Crystal record: Bi3AsS6 (Cmc21)

The starting structure is a calculated one from the Alexandria database (agm003575766).

How was it computed?
Our DFT code relaxed the cell in HSE06, with our DFT code's soft PAW datasets, plane waves to 420 eV, Gaussian smearing of 0.02 eV. A copy was also relaxed with r2SCAN (our DFT code), the machine-learned potential PET-MAD-S 1.6 and PBEsol (our DFT code).

Computing times, on virtual CPUs of a shared AMD EPYC server
Method | k-points | One run
HSE06 (our DFT code) | 3×3×3 | 70 s on 4 CPUs
HSE06 (VASP) | 2×2×2 | not given
PBEsol (our DFT code) | 3×3×3 | 58 s on 1 CPU
r2SCAN (our DFT code) | 3×3×3 | 88 s on 1 CPU
rSCAN (VASP) | 3×3×3 | not given
TASK (GPAW) | 3×3×3 | not given
DSH (our DFT code) | 1×1×2 | 50 s on 1 CPU
PET-MAD-S 1.6 | n/a | under 1 s on 1 CPU
One run is the wall time to compute the 20-atom cell from scratch, at fixed geometry with those k-points, plus any analysis of its bands, orbitals and charges, which differs between methods. One run of DSH (our DFT code) leaves out the run for its permittivity. Semilocal runs correct the energies, forces and stresses of HSE06 (VASP) for a coarse k-mesh, and a single run's time leaves them out.

The formation energy's elemental references include the S8 molecule.

Where are the atoms?
The crystal is orthorhombic (Cmc21). Its primitive cell in extended XYZ format, in Å:
20
Lattice="5.4446 -6.8442 0 5.4446 6.8442 0 0 0 7.0843" pbc="T T T"
S 5.445 -3.115 4.903
S 5.445 3.115 1.361
S 5.445 -0.464 2.232
S 5.445 0.464 5.775
S 7.127 -3.511 1.667
S 3.762 3.511 5.209
S 3.762 -3.511 1.667
S 7.127 3.511 5.209
S 1.872 0.365 5.164
S 9.017 -0.365 1.622
S 9.017 0.365 5.164
S 1.872 -0.365 1.622
As 5.445 -2.303 0.749
As 5.445 2.303 4.291
Bi 5.445 -5.355 3.624
Bi 5.445 5.355 0.082
Bi 7.577 -1.564 3.598
Bi 3.312 1.564 0.056
Bi 3.312 -1.564 3.598
Bi 7.577 1.564 0.056

As has 3 S at 2.27 to 2.36 Å.

What is known of its stability?
At 0 K, PBEsol finds it unstable, with imaginary vibration at the zone centre (down to 33i cm⁻¹).

What does the calculation predict?
Formation energy (eV/atom): HSE06 gives −0.226, r2SCAN gives −0.302, PET-MAD-S 1.6 gives −0.319, PBEsol gives −0.277
Mean electronic permittivity: PBEsol gives 15.22